Crystal record: ScCrB4 (Pbam)

The starting structure is that of ScCoB4 (Pbam), with Co replaced by Cr.

VASP relaxed the atoms and the lattice in PBE, with PBE PAW potentials (B, Sc_sv, Cr_pv), a 520 eV cutoff, Gaussian smearing of 0.1 eV and 5×3×8 k-points along the computed cell's own vectors. The spins are collinear and spin–orbit coupling is left out, so no moment has an orbital part. An atom's moment is the part within a sphere round it, so the atoms' moments needn't add up to the cell's. In a test, such moments on V to Ni lay typically 0.2 to 0.4 μB from measured ordered moments. In a test, a search of spin orders like the one below ended with antiparallel spins for three in four known antiferromagnets, and with parallel ones for seven in eight ferromagnets.

Computing times, on virtual CPUs of a shared Intel Xeon server
Method | k-points | Work | Runs | Total CPU time
PBE (VASP) | 5×3×8 | 1 cell of 24 atoms, relaxed | 7 | 5.7 h
A total includes any relaxation, mostly from another method's geometry, and further runs for band edges, spin states, other properties or references, whose cells and meshes can differ.

The PBE formation energy is against the pure elements, each relaxed by the same method, and has no fitted corrections. In a test on known compounds, such values lay typically 0.05 eV per atom from measured enthalpies, and over 0.18 in one case of ten. It doesn't show whether the crystal is stable against other compounds.

Net spin moment of the 24-atom cell: PBE gives 0.00 μB
Formation energy: PBE gives −0.707 eV/atom
Volume: PBE gives 8.96 Å³ per atom

In PBE the state given has antiparallel spins that cancel, and no gap or one of under 0.1 eV. Its spins started with sizes of 3 μB on Cr. The crystal was first relaxed from a start with parallel spins, and two other patterns of signs were then tried at that geometry. The lower lay 31 meV per atom of Cr below the first state, so it was relaxed in its turn and is the one given. The first had no atom with a moment of 0.1 μB or more, with a net moment of 0.00 μB for this cell. An order that wasn't tried may lie lower. The relaxation kept the symmetry of the atoms and their starting spins. Any distortions of under 0.02 Å were then averaged out.

The crystal is orthorhombic (Pbam). Its 24-atom cell in fractional coordinates:
a, b, c = 5.811, 11.206, 3.301 Å; α, β, γ = 90°, 90°, 90°
B 0.7881 0.1858 0.5
B 0.2119 0.8142 0.5
B 0.2881 0.3142 0.5
B 0.7119 0.6858 0.5
B 0.8668 0.032 0.5
B 0.1332 0.968 0.5
B 0.3668 0.468 0.5
B 0.6332 0.532 0.5
B 0.8843 0.4512 0.5
B 0.1157 0.5488 0.5
B 0.3843 0.0488 0.5
B 0.6157 0.9512 0.5
B 0.9786 0.3053 0.5
B 0.0214 0.6947 0.5
B 0.4786 0.1947 0.5
B 0.5214 0.8053 0.5
Sc 0.6267 0.3499 0
Sc 0.3733 0.6501 0
Sc 0.1267 0.1501 0
Sc 0.8733 0.8499 0
Cr 0.6275 0.0821 0
Cr 0.3725 0.9179 0
Cr 0.1275 0.4179 0
Cr 0.8725 0.5821 0

Spin moments in μB, in the same order of atoms:
PBE: −0.01 0.01 0.01 −0.01 −0.01 0.01 0.01 −0.01 0.00 0.00 0.00 0.00 0.01 −0.01 −0.01 0.01 0.00 0.00 0.00 0.00 0.88 −0.88 −0.88 0.88